Relaxed structures: K2ScInO4

In K2ScInO4, every Sc atom was replaced by Al, Y or Lu. Each began in the structure of K2ScInO4, and the atoms and the lattice relaxed within its symmetry.

K2ScInO4 (P2/m), relaxed in vdW-DF-cx (VASP):
{"group": "P2/m", "cell": {"a": 5.664, "b": 3.259, "c": 6.4, "beta": 107.43}, "sites": [["In", "1g", 0.5, 0, 0.5], ["K", "1a", 0, 0, 0], ["K", "1e", 0.5, 0.5, 0], ["O", "2m", 0.2167, 0, 0.6832], ["O", "2n", 0.2641, 0.5, 0.3142], ["Sc", "1f", 0, 0.5, 0.5]]}

K2ScInO4 (P2/m), relaxed in r2SCAN+D3(BJ) (our DFT code):
{"group": "P2/m", "cell": {"a": 5.634, "b": 3.244, "c": 6.379, "beta": 107.35}, "sites": [["In", "1g", 0.5, 0, 0.5], ["K", "1a", 0, 0, 0], ["K", "1e", 0.5, 0.5, 0], ["O", "2m", 0.218, 0, 0.6824], ["O", "2n", 0.2655, 0.5, 0.3153], ["Sc", "1f", 0, 0.5, 0.5]]}

K2AlInO4 (P2/m), relaxed in vdW-DF-cx (VASP):
{"group": "P2/m", "cell": {"a": 5.464, "b": 3.141, "c": 6.299, "beta": 106.55}, "sites": [["Al", "1f", 0, 0.5, 0.5], ["In", "1g", 0.5, 0, 0.5], ["K", "1a", 0, 0, 0], ["K", "1e", 0.5, 0.5, 0], ["O", "2m", 0.2031, 0, 0.6739], ["O", "2n", 0.2433, 0.5, 0.3221]]}

K2AlInO4 (P2/m), relaxed in r2SCAN+D3(BJ) (our DFT code):
{"group": "P2/m", "cell": {"a": 5.419, "b": 3.117, "c": 6.279, "beta": 106.47}, "sites": [["Al", "1f", 0, 0.5, 0.5], ["In", "1g", 0.5, 0, 0.5], ["K", "1a", 0, 0, 0], ["K", "1e", 0.5, 0.5, 0], ["O", "2m", 0.2032, 0, 0.673], ["O", "2n", 0.2438, 0.5, 0.3234]]}

K2YInO4 (P2/m), relaxed in PBEsol (our DFT code):
{"group": "P2/m", "cell": {"a": 5.81, "b": 3.38, "c": 6.451, "beta": 107.91}, "sites": [["In", "1g", 0.5, 0, 0.5], ["K", "1a", 0, 0, 0], ["K", "1e", 0.5, 0.5, 0], ["O", "2m", 0.2312, 0, 0.6899], ["O", "2n", 0.2765, 0.5, 0.3112], ["Y", "1f", 0, 0.5, 0.5]]}

K2YInO4 (P2/m), relaxed in vdW-DF-cx (VASP):
{"group": "P2/m", "cell": {"a": 5.822, "b": 3.389, "c": 6.478, "beta": 107.88}, "sites": [["In", "1g", 0.5, 0, 0.5], ["K", "1a", 0, 0, 0], ["K", "1e", 0.5, 0.5, 0], ["O", "2m", 0.2311, 0, 0.6902], ["O", "2n", 0.2759, 0.5, 0.3108], ["Y", "1f", 0, 0.5, 0.5]]}

K2YInO4 (P2/m), relaxed in r2SCAN+D3(BJ) (our DFT code):
{"group": "P2/m", "cell": {"a": 5.806, "b": 3.378, "c": 6.453, "beta": 107.83}, "sites": [["In", "1g", 0.5, 0, 0.5], ["K", "1a", 0, 0, 0], ["K", "1e", 0.5, 0.5, 0], ["O", "2m", 0.2333, 0, 0.6895], ["O", "2n", 0.2776, 0.5, 0.3118], ["Y", "1f", 0, 0.5, 0.5]]}

K2LuInO4 (P2/m), relaxed in PBEsol (our DFT code):
{"group": "P2/m", "cell": {"a": 5.762, "b": 3.336, "c": 6.429, "beta": 107.73}, "sites": [["In", "1g", 0.5, 0, 0.5], ["K", "1a", 0, 0, 0], ["K", "1e", 0.5, 0.5, 0], ["Lu", "1f", 0, 0.5, 0.5], ["O", "2m", 0.2271, 0, 0.6886], ["O", "2n", 0.2729, 0.5, 0.3123]]}

K2LuInO4 (P2/m), relaxed in vdW-DF-cx (VASP):
{"group": "P2/m", "cell": {"a": 5.775, "b": 3.345, "c": 6.458, "beta": 107.69}, "sites": [["In", "1g", 0.5, 0, 0.5], ["K", "1a", 0, 0, 0], ["K", "1e", 0.5, 0.5, 0], ["Lu", "1f", 0, 0.5, 0.5], ["O", "2m", 0.2271, 0, 0.6889], ["O", "2n", 0.2724, 0.5, 0.3119]]}

K2LuInO4 (P2/m), relaxed in r2SCAN+D3(BJ) (our DFT code):
{"group": "P2/m", "cell": {"a": 5.751, "b": 3.331, "c": 6.432, "beta": 107.63}, "sites": [["In", "1g", 0.5, 0, 0.5], ["K", "1a", 0, 0, 0], ["K", "1e", 0.5, 0.5, 0], ["Lu", "1f", 0, 0.5, 0.5], ["O", "2m", 0.2285, 0, 0.688], ["O", "2n", 0.2738, 0.5, 0.313]]}

K2AlInO4 (P2/m), held on the lattice of K2ScInO4, relaxed in r2SCAN (our DFT code):
{"group": "P2/m", "cell": {"a": 5.658, "b": 3.256, "c": 6.411, "beta": 107.34}, "sites": [["Al", "1f", 0, 0.5, 0.5], ["In", "1g", 0.5, 0, 0.5], ["K", "1a", 0, 0, 0], ["K", "1e", 0.5, 0.5, 0], ["O", "2m", 0.2045, 0, 0.6703], ["O", "2n", 0.2453, 0.5, 0.3324]]}

K2AlInO4 (P2/m), held on the lattice of K2ScInO4, relaxed in PBEsol (our DFT code):
{"group": "P2/m", "cell": {"a": 5.648, "b": 3.248, "c": 6.37, "beta": 107.48}, "sites": [["Al", "1f", 0, 0.5, 0.5], ["In", "1g", 0.5, 0, 0.5], ["K", "1a", 0, 0, 0], ["K", "1e", 0.5, 0.5, 0], ["O", "2m", 0.2048, 0, 0.672], ["O", "2n", 0.2448, 0.5, 0.3298]]}

K2AlInO4 (P2/m), held on the lattice of K2ScInO4, relaxed in vdW-DF-cx (VASP):
{"group": "P2/m", "cell": {"a": 5.664, "b": 3.259, "c": 6.4, "beta": 107.43}, "sites": [["Al", "1f", 0, 0.5, 0.5], ["In", "1g", 0.5, 0, 0.5], ["K", "1a", 0, 0, 0], ["K", "1e", 0.5, 0.5, 0], ["O", "2m", 0.2044, 0, 0.6718], ["O", "2n", 0.2443, 0.5, 0.3295]]}

K2AlInO4 (P2/m), held on the lattice of K2ScInO4, relaxed in r2SCAN+D3(BJ) (our DFT code):
{"group": "P2/m", "cell": {"a": 5.634, "b": 3.244, "c": 6.379, "beta": 107.35}, "sites": [["Al", "1f", 0, 0.5, 0.5], ["In", "1g", 0.5, 0, 0.5], ["K", "1a", 0, 0, 0], ["K", "1e", 0.5, 0.5, 0], ["O", "2m", 0.2046, 0, 0.6709], ["O", "2n", 0.245, 0.5, 0.3313]]}
